Relaxed structures: NbSeTe

Sheets with different numbers of (0001) layers were taken from layered NbSeTe, stacked as in the bulk. Each sheet stands free in vacuum, and its atoms and in-plane lattice relaxed.

NbSeTe (P63mc), relaxed in rev-vdW-DF2 (CP2K):
{"group": "P6_3mc", "cell": {"a": 3.595, "c": 13.575}, "sites": [["Nb", "2b", "1/3", "2/3", 0.2584], ["Se", "2b", "1/3", "2/3", 0.8756], ["Te", "2b", "1/3", "2/3", 0.616]]}

A sheet of NbSeTe (P63mc), 1 layer, relaxed in rev-vdW-DF2 (CP2K):
3
Lattice="3.5987 0 0 -1.7993 3.1166 0 0 0 16.5278" pbc="T T F"
Te 1.799 1.039 6.501
Nb 0 2.078 8.433
Se 1.799 1.039 10.018

A sheet of NbSeTe (P63mc), 2 layers, relaxed in rev-vdW-DF2 (CP2K):
6
Lattice="3.5967 0 0 -1.7984 3.1149 0 0 0 23.0921" pbc="T T F"
Te 1.798 1.038 6.384
Nb 0 2.077 8.316
Se 1.798 1.038 9.905
Te 0 2.077 13.18
Nb 1.798 1.038 15.113
Se 0 2.077 16.7

A sheet of NbSeTe (P63mc), 3 layers, relaxed in rev-vdW-DF2 (CP2K):
9
Lattice="3.5962 0 0 -1.7981 3.1144 0 0 0 29.6564" pbc="T T F"
Te 1.798 1.038 6.271
Nb 0 2.076 8.204
Se 1.798 1.038 9.793
Te 0 2.076 13.065
Nb 1.798 1.038 14.996
Se 0 2.076 16.587
Te 1.798 1.038 19.855
Nb 0 2.076 21.788
Se 1.798 1.038 23.376

A sheet of NbSeTe (P63mc), 5 layers, relaxed in rev-vdW-DF2 (CP2K):
15
Lattice="3.5956 0 0 -1.7978 3.1139 0 0 0 42.7849" pbc="T T F"
Te 1.798 1.038 6.048
Nb 0 2.076 7.981
Se 1.798 1.038 9.572
Te 0 2.076 12.845
Nb 1.798 1.038 14.777
Se 0 2.076 16.368
Te 1.798 1.038 19.63
Nb 0 2.076 21.562
Se 1.798 1.038 23.152
Te 0 2.076 26.413
Nb 1.798 1.038 28.345
Se 0 2.076 29.935
Te 1.798 1.038 33.202
Nb 0 2.076 35.135
Se 1.798 1.038 36.723
